Relaxed structures: Cs2RbI3

One point defect at a time was put into Cs2RbI3: Cs-on-Rb antisite; Cs vacancy; Rb-on-Cs antisite. The perfect cell has 30 atoms. Its lattice was held, and the atoms relaxed.

A neutral Cs-on-Rb antisite in Cs2RbI3 (I4/mmm), 30-atom cell, relaxed in PBEsol (VASP):
{"group": "I4/m", "cell": {"a": 11.937, "c": 22.585}, "sites": [["Cs", "2a", 0, 0, 0], ["Cs", "4e", 0, 0, 0.3348], ["Cs", "16i", 0.1002, 0.3008, 0.1671], ["I", "2b", 0, 0, 0.5], ["I", "4e", 0, 0, 0.1673], ["I", "8h", 0.1018, 0.3065, 0], ["I", "16i", 0.1007, 0.3001, 0.3372], ["Rb", "8h", 0.1012, 0.2989, 0.5]]}

A neutral Cs vacancy in Cs2RbI3 (I4/mmm), 30-atom cell, spin-polarized, relaxed in PBEsol (VASP):
{"group": "I4", "cell": {"a": 11.937, "c": 22.585}, "sites": [["Cs", "2a", 0, 0, 0.7336], ["Cs", "8c", 0.0985, 0.2972, 0.2313], ["Cs", "8c", 0.113, 0.2958, 0.5668], ["I", "2a", 0, 0, 0.2447], ["I", "2a", 0, 0, 0.5645], ["I", "2a", 0, 0, 0.8994], ["I", "8c", 0.0989, 0.2997, 0.7375], ["I", "8c", 0.099, 0.3201, 0.0616], ["I", "8c", 0.1005, 0.2992, 0.3993], ["Rb", "2a", 0, 0, 0.4027], ["Rb", "8c", 0.0982, 0.2991, 0.9005]]}

A neutral Rb-on-Cs antisite in Cs2RbI3 (I4/mmm), 30-atom cell, relaxed in PBEsol (VASP):
{"group": "I4", "cell": {"a": 11.937, "c": 22.585}, "sites": [["Cs", "2a", 0, 0, 0.7347], ["Cs", "8c", 0.0975, 0.3017, 0.5668], ["Cs", "8c", 0.1, 0.2991, 0.233], ["I", "2a", 0, 0, 0.2326], ["I", "2a", 0, 0, 0.5632], ["I", "2a", 0, 0, 0.9032], ["I", "8c", 0.099, 0.2997, 0.4], ["I", "8c", 0.0991, 0.2924, 0.0631], ["I", "8c", 0.0993, 0.3, 0.7372], ["Rb", "2a", 0, 0, 0.0657], ["Rb", "2a", 0, 0, 0.3987], ["Rb", "8c", 0.0999, 0.2989, 0.9005]]}
